Relaxed structures: Ga3Al4P2As5

In Ga3Al4P2As5, one Al atom in 8 (next to 2 As and 2 P) was replaced by Si or Zn. All runs used one cell of 28 atoms, in which the atoms and the lattice relaxed.

Ga3Al4P2As5 (I-4m2), relaxed in r2SCAN:
{"group": "I-4m2", "cell": {"a": 3.971, "c": 39.276}, "sites": [["Al", "4e", 0, 0, 0.2865], ["Al", "4e", 0, 0, 0.4273], ["As", "2c", 0, 0.5, 0.25], ["As", "4f", 0, 0.5, 0.5364], ["As", "4f", 0, 0.5, 0.6771], ["Ga", "2a", 0, 0, 0], ["Ga", "4e", 0, 0, 0.1407], ["P", "4f", 0, 0.5, 0.1066]]}

Ga3Al4P2As5 (I-4m2), relaxed in r2SCAN+D3(BJ)-ATM:
{"group": "I-4m2", "cell": {"a": 3.956, "c": 39.135}, "sites": [["Al", "4e", 0, 0, 0.0727], ["Al", "4e", 0, 0, 0.2135], ["As", "2d", 0, 0.5, 0.75], ["As", "4f", 0, 0.5, 0.0364], ["As", "4f", 0, 0.5, 0.1771], ["Ga", "2b", 0, 0, 0.5], ["Ga", "4e", 0, 0, 0.3594], ["P", "4f", 0, 0.5, 0.6066]]}

Si substituting for Al (next to 2 As and 2 P) in Ga3Al4P2As5 (I-4m2), 1 in 8, relaxed in r2SCAN:
28
Lattice="-3.9588 4.0009 0 -3.9614 -4.0034 0 1.9807 2.0017 19.4356" pbc="T T T"
As -3.96 -2.019 1.383
As -3.96 2.016 1.383
Al -3.96 -0.001 2.794
Al 0 0 2.819
P -5.935 -0.002 4.13
P -1.985 -0.001 4.13
Ga -1.981 -2.002 5.455
Ga -1.979 2 5.456
As -3.96 -2.003 6.895
As -3.961 2.001 6.895
Al -3.96 -0.001 8.308
Al 0 0 8.31
As -1.98 0.005 9.748
As -1.978 3.996 9.748
Al -1.981 -2.002 11.147
Al -1.979 2 11.171
As -3.975 2 12.602
As 0.016 2.001 12.602
Ga -3.96 -0.001 14.004
Ga 0 0 14.004
P -1.98 0.035 15.349
P -1.979 3.966 15.349
Al -1.981 -2.002 16.56
Si -1.979 2 16.563
As -3.923 1.999 17.964
As -0.036 2.002 17.964
Ga -3.96 -0.001 19.4
Ga 0 0 19.398

Si substituting for Al (next to 2 As and 2 P) in Ga3Al4P2As5 (I-4m2), 1 in 8, relaxed in PBEsol:
28
Lattice="-3.9558 3.9983 0 -3.9569 -3.9994 0 1.9785 1.9997 19.3985" pbc="T T T"
As -3.957 -2.018 1.377
As -3.956 2.017 1.377
Al -3.956 -0.001 2.786
Al 0 0 2.816
P -5.928 -0.001 4.123
P -1.985 0 4.123
Ga -1.978 -2 5.439
Ga -1.978 1.999 5.44
As -3.955 -2.001 6.876
As -3.957 2 6.876
Al -3.956 -0.001 8.291
Al 0 0 8.292
As -1.978 0.008 9.731
As -1.977 3.991 9.731
Al -1.978 -2 11.126
Al -1.978 1.999 11.159
As -3.975 1.998 12.587
As 0.02 2 12.587
Ga -3.956 -0.001 13.984
Ga 0 0 13.983
P -1.978 0.041 15.32
P -1.978 3.957 15.32
Al -1.978 -2 16.523
Si -1.978 1.999 16.532
As -3.92 1.998 17.93
As -0.036 2 17.93
Ga -3.956 -0.001 19.359
Ga 0 0 19.359

Si substituting for Al (next to 2 As and 2 P) in Ga3Al4P2As5 (I-4m2), 1 in 8, relaxed in r2SCAN+D3(BJ)-ATM:
28
Lattice="-3.9454 3.9847 0 -3.9452 -3.9844 0 1.9726 1.9922 19.3662" pbc="T T T"
As -3.945 -2.009 1.375
As -3.945 2.009 1.375
Al -3.945 0 2.782
Al 0 0 2.809
P -5.912 0 4.115
P -1.978 0 4.115
Ga -1.973 -1.992 5.435
Ga -1.973 1.992 5.437
As -3.944 -1.993 6.87
As -3.947 1.994 6.87
Al -3.945 0 8.279
Al 0 0 8.281
As -1.973 0.006 9.714
As -1.972 3.978 9.714
Al -1.973 -1.992 11.108
Al -1.973 1.992 11.135
As -3.962 1.992 12.559
As 0.017 1.992 12.559
Ga -3.945 0 13.956
Ga 0 0 13.956
P -1.973 0.037 15.294
P -1.973 3.948 15.294
Al -1.973 -1.992 16.5
Si -1.973 1.992 16.505
As -3.909 1.992 17.9
As -0.036 1.992 17.9
Ga -3.945 0 19.329
Ga 0 0 19.329

Zn substituting for Al (next to 2 As and 2 P) in Ga3Al4P2As5 (I-4m2), 1 in 8, relaxed in r2SCAN:
28
Lattice="-3.9524 3.9745 0 -3.952 -3.9741 0 1.976 1.987 19.6684" pbc="T T T"
As -3.952 -1.983 1.434
As -3.952 1.984 1.434
Al -3.952 0 2.863
Al 0 0 2.855
P -5.93 0.001 4.201
P -1.974 0 4.201
Ga -1.976 -1.987 5.536
Ga -1.976 1.987 5.535
As -3.953 -1.986 6.975
As -3.952 1.987 6.975
Al -3.952 0 8.404
Al 0 0 8.403
As -5.928 0.004 9.843
As -1.976 -0.003 9.843
Al -1.976 -1.987 11.291
Al -1.976 1.987 11.279
As -3.946 1.987 12.713
As -0.007 1.987 12.713
Ga -3.952 0 14.161
Ga 0 0 14.161
P -1.976 0 15.479
P -1.976 3.975 15.479
Zn -1.976 1.987 16.744
Al -1.976 -1.987 16.772
As -3.942 1.987 18.23
As -0.01 1.987 18.23
Ga -3.952 0 19.635
Ga 0 0 19.635

Zn substituting for Al (next to 2 As and 2 P) in Ga3Al4P2As5 (I-4m2), 1 in 8, relaxed in PBEsol:
28
Lattice="-3.9463 3.9664 0 -3.9458 -3.9659 0 1.9729 1.9829 19.6423" pbc="T T T"
As -3.946 -1.98 1.423
As -3.946 1.981 1.423
Al -3.946 0 2.856
Al 0 0 2.85
P -5.92 0.001 4.194
P -1.972 0 4.194
Ga -1.973 -1.983 5.522
Ga -1.973 1.983 5.521
As -3.947 -1.982 6.959
As -3.945 1.983 6.959
Al -3.946 0 8.391
Al 0 0 8.39
As -5.919 0.004 9.832
As -1.973 -0.004 9.832
Al -1.973 -1.983 11.283
Al -1.973 1.983 11.269
As -3.94 1.983 12.708
As -0.007 1.983 12.708
Ga -3.946 0 14.154
Ga 0 0 14.154
P -1.973 0.007 15.467
P -1.973 3.959 15.467
Zn -1.973 1.983 16.723
Al -1.973 -1.983 16.755
As -3.924 1.983 18.197
As -0.022 1.983 18.197
Ga -3.946 0 19.604
Ga 0 0 19.604

Zn substituting for Al (next to 2 As and 2 P) in Ga3Al4P2As5 (I-4m2), 1 in 8, relaxed in r2SCAN+D3(BJ)-ATM:
28
Lattice="-3.9351 3.955 0 -3.935 -3.9549 0 1.9675 1.9775 19.6345" pbc="T T T"
As -3.935 -1.974 1.434
As -3.935 1.974 1.434
Al -3.935 0 2.862
Al 0 0 2.854
P -5.904 0 4.196
P -1.966 0 4.196
Ga -1.967 -1.977 5.527
Ga -1.968 1.978 5.526
As -3.936 -1.977 6.962
As -3.934 1.977 6.962
Al -3.935 0 8.388
Al 0 0 8.387
As -5.903 0.004 9.823
As -1.967 -0.003 9.823
Al -1.967 -1.977 11.269
Al -1.968 1.978 11.255
As -3.928 1.978 12.687
As -0.007 1.978 12.687
Ga -3.935 0 14.134
Ga 0 0 14.134
P -1.967 0.001 15.449
P -1.968 3.954 15.449
Al -1.967 -1.977 16.744
Zn -1.968 1.978 16.717
As -3.923 1.978 18.201
As -0.012 1.977 18.201
Ga -3.935 0 19.608
Ga 0 0 19.608
